Relaxed structures: Mn2Pt6Ni

In Mn2Pt6Ni, a fraction x of the Mn atoms was replaced by Fe. Every composition used one cell of 9 atoms with 2 of these sites, and the atoms and the lattice relaxed.

Mn2Pt6Ni (Fmmm), spin-polarized, not the ground state, relaxed in r2SCAN:
{"group": "Fmmm", "cell": {"a": 3.889, "b": 11.518, "c": 11.684}, "sites": [["Mn", "8i", 0, 0, 0.34], ["Ni", "4a", 0, 0, 0], ["Pt", "8h", 0, 0.1609, 0.5], ["Pt", "16m", 0, 0.1589, 0.1668]]}

MnFePt6Ni (Fmm2), spin-polarized, relaxed in r2SCAN:
{"group": "Fmm2", "cell": {"a": 3.889, "b": 11.367, "c": 11.702}, "sites": [["Fe", "4a", 0, 0, 0.6584], ["Mn", "4a", 0, 0, 0.3396], ["Ni", "4a", 0, 0, 0.0017], ["Pt", "8c", 0, 0.156, 0.1671], ["Pt", "8c", 0, 0.1577, 0.8324], ["Pt", "8c", 0, 0.1602, 0.5007]]}

Fe2Pt6Ni (Fmmm), spin-polarized, relaxed in r2SCAN:
{"group": "Fmmm", "cell": {"a": 3.896, "b": 11.221, "c": 11.714}, "sites": [["Fe", "8i", 0, 0, 0.3413], ["Ni", "4a", 0, 0, 0], ["Pt", "8h", 0, 0.1595, 0.5], ["Pt", "16m", 0, 0.1546, 0.1678]]}
